Orthorhombic K2AgLiTeSe from first principles

This crystal was built from K2NaLiTe2 (P-4m2) by replacing 50% of the Te by Se in an ordered pattern, then replacing Na by Ag.

Structure relaxed by r2SCAN in our DFT code. Relaxed separately: the hybrid HSE06 (our DFT code) and PBEsol (our DFT code).

Computing times, on virtual CPUs of a shared AMD EPYC server
Method | k-points | One run
r2SCAN (our DFT code) | 5×5×5 | 3.3 min on 1 CPU
PBEsol (our DFT code) | 5×5×5 | 1.7 min on 1 CPU
r2SCAN+D4 (VASP) | 5×5×5 | not given
HSE06 (our DFT code) | 5×5×5 | 86 s on 8 CPUs
One run is the wall time to compute the 12-atom cell from scratch, at fixed geometry with those k-points, plus any analysis of its bands, orbitals and charges, which differs between methods.

Spin-orbit coupling is left out of the properties listed below, though the crystal holds Te.

The crystal is orthorhombic (I212121). Its primitive cell in fractional coordinates:
a, b, c = 6.649, 6.612, 8.975 Å; α, β, γ = 111.61°, 111.74°, 90°
Li 0.9756 0.5 0
Li 0.5244 0 0
Ag 0.9909 0 0
Ag 0.5091 0.5 0
K 0.4188 0.9188 0.3376
K 0.9159 0.4159 0.3319
K 0.0812 0.0812 0.6624
K 0.5841 0.5841 0.6681
Se 0.6501 0.1501 0.8003
Se 0.8499 0.8499 0.1997
Te 0.1455 0.6455 0.791
Te 0.3545 0.3545 0.209

Property | Method and value
Band gap (eV) | r2SCAN gives 1.72, HSE06 gives 2.08, PBEsol gives 1.16
Formation energy (eV/atom) | r2SCAN gives −1.052, HSE06 gives −1.014, PBEsol gives −0.888
Volume per atom (Å³) | r2SCAN gives 28.04, HSE06 gives 28.24, PBEsol gives 27.02
Bulk modulus (GPa) | HSE06 gives 24, PBEsol gives 26
Harmonic-mean electron mass (m_e) | r2SCAN gives 0.207, HSE06 gives 0.204, PBEsol gives 0.168
Shear modulus (GPa) | HSE06 gives 13, PBEsol gives 14

In r2SCAN the gap is direct; the valence edge is mainly Te p and Se p.

At 0 K, r2SCAN finds no imaginary vibration at the zone centre.